Crystal record: LiCuInS3 (Imm2)

This crystal was modelled from NaCuInS3 (Imm2; itself made from Sr2CuO3 by substitution) by replacing Na by Li.

Structure relaxed by PBE in the program VASP. Relaxed separately: the machine-learned potential PET-MAD-S 1.6.

Computing times, on virtual CPUs of a shared server
Method | k-points | One run
PBE (VASP) | 9×9×9 | 5 min on 4 CPUs
PET-MAD-S 1.6 | n/a | under 1 s on 1 CPU
One run is the wall time to compute the 6-atom cell from scratch, at fixed geometry with those k-points, plus any analysis of its bands, orbitals and charges, which differs between methods.

A machine-learned potential finds that this structure, once disturbed, distorts and gains at least 173 meV per atom. The density of states is a broadened average over interpolated bands, and can be 20% or more from the value at the Fermi level itself. The formation energy's elemental references include the S8 molecule.

data_LiCuInS3
_symmetry_space_group_name_H-M 'Imm2'
_symmetry_Int_Tables_number 44
_cell_length_a 3.608
_cell_length_b 4.503
_cell_length_c 14.223
_cell_angle_alpha 90
_cell_angle_beta 90
_cell_angle_gamma 90
loop_
_atom_site_label
_atom_site_fract_x
_atom_site_fract_y
_atom_site_fract_z
Li1 0.5 0 0.1555
S1 0 0 0.9874
S2 0.5 0 0.3412
S3 0 0.5 0.1659
Cu1 0 0.5 0.0043
In1 0 0.5 0.3458

At 0 K, PET-MAD-S 1.6 finds it unstable, with imaginary vibration at the zone centre (down to 189i cm⁻¹).

Property | PBE | PET-MAD-S 1.6
Formation energy (eV/atom) | −0.358 | −0.523
Volume per atom (Å³) | 19.25 | 18.81
Density of states at E_F (states/eV per atom) | 0.42 | n/a

It has no band gap in PBE, and the states at the Fermi level are mainly S p and Cu d.